Relaxed structures: La2TaSbO8

Biaxial strain was applied to La2TaSbO8 in the (010) plane. Positive strain is tensile. Indices refer to the conventional cell of the ordered crystal (Cm). The atoms and the rest of the lattice relaxed, so that the only stress is the imposed one.

La2TaSbO8 (Cm), -1% biaxial strain in the (010) plane, relaxed in PBEsol:
{"group": "Cm", "cell": {"a": 14.494, "b": 3.979, "c": 5.538, "beta": 90.29}, "sites": [["La", "2a", 0.1688, 0, 0.6764], ["La", "2a", 0.3313, 0.5, 0.1702], ["O", "2a", 0.0318, 0.5, 0.5573], ["O", "2a", 0.0885, 0, 0.2502], ["O", "2a", 0.167, 0.5, 0.9415], ["O", "2a", 0.2002, 0.5, 0.4239], ["O", "2a", 0.3019, 0, 0.9274], ["O", "2a", 0.3327, 0, 0.4461], ["O", "2a", 0.4126, 0.5, 0.7384], ["O", "2a", 0.4663, 0, 0.0651], ["Sb", "2a", 0.0864, 0.5, 0.2215], ["Ta", "2a", 0.4125, 0, 0.7154]]}

La2TaSbO8 (Cm), +1% biaxial strain in the (010) plane, relaxed in PBEsol:
{"group": "Cm", "cell": {"a": 14.787, "b": 3.939, "c": 5.65, "beta": 90.29}, "sites": [["La", "2a", 0.1729, 0, 0.6721], ["La", "2a", 0.3283, 0.5, 0.1659], ["O", "2a", 0.0293, 0.5, 0.5519], ["O", "2a", 0.0896, 0, 0.2598], ["O", "2a", 0.1641, 0.5, 0.9427], ["O", "2a", 0.1982, 0.5, 0.4191], ["O", "2a", 0.3032, 0, 0.9247], ["O", "2a", 0.3352, 0, 0.4508], ["O", "2a", 0.4125, 0.5, 0.7479], ["O", "2a", 0.4674, 0, 0.0621], ["Sb", "2a", 0.0848, 0.5, 0.2205], ["Ta", "2a", 0.4146, 0, 0.7157]]}

La2TaSbO8 (Cm), +2% biaxial strain in the (010) plane, relaxed in PBEsol:
{"group": "Cm", "cell": {"a": 14.933, "b": 3.92, "c": 5.706, "beta": 90.29}, "sites": [["La", "2a", 0.1751, 0, 0.6702], ["La", "2a", 0.3271, 0.5, 0.1639], ["O", "2a", 0.0278, 0.5, 0.549], ["O", "2a", 0.0902, 0, 0.2641], ["O", "2a", 0.1629, 0.5, 0.9432], ["O", "2a", 0.1972, 0.5, 0.4172], ["O", "2a", 0.3038, 0, 0.9241], ["O", "2a", 0.336, 0, 0.4536], ["O", "2a", 0.4122, 0.5, 0.7523], ["O", "2a", 0.4681, 0, 0.0604], ["Sb", "2a", 0.0842, 0.5, 0.2197], ["Ta", "2a", 0.4156, 0, 0.7156]]}

La2TaSbO8 (Cm), +2% biaxial strain in the (010) plane, other dimensions held, relaxed in PBEsol:
{"group": "Cm", "cell": {"a": 14.933, "b": 3.959, "c": 5.706, "beta": 90.29}, "sites": [["La", "2a", 0.1757, 0, 0.6704], ["La", "2a", 0.3262, 0.5, 0.1639], ["O", "2a", 0.0268, 0.5, 0.547], ["O", "2a", 0.0914, 0, 0.263], ["O", "2a", 0.164, 0.5, 0.9443], ["O", "2a", 0.197, 0.5, 0.4194], ["O", "2a", 0.304, 0, 0.9258], ["O", "2a", 0.3351, 0, 0.4545], ["O", "2a", 0.4113, 0.5, 0.7502], ["O", "2a", 0.4689, 0, 0.0582], ["Sb", "2a", 0.0845, 0.5, 0.2202], ["Ta", "2a", 0.4151, 0, 0.7162]]}
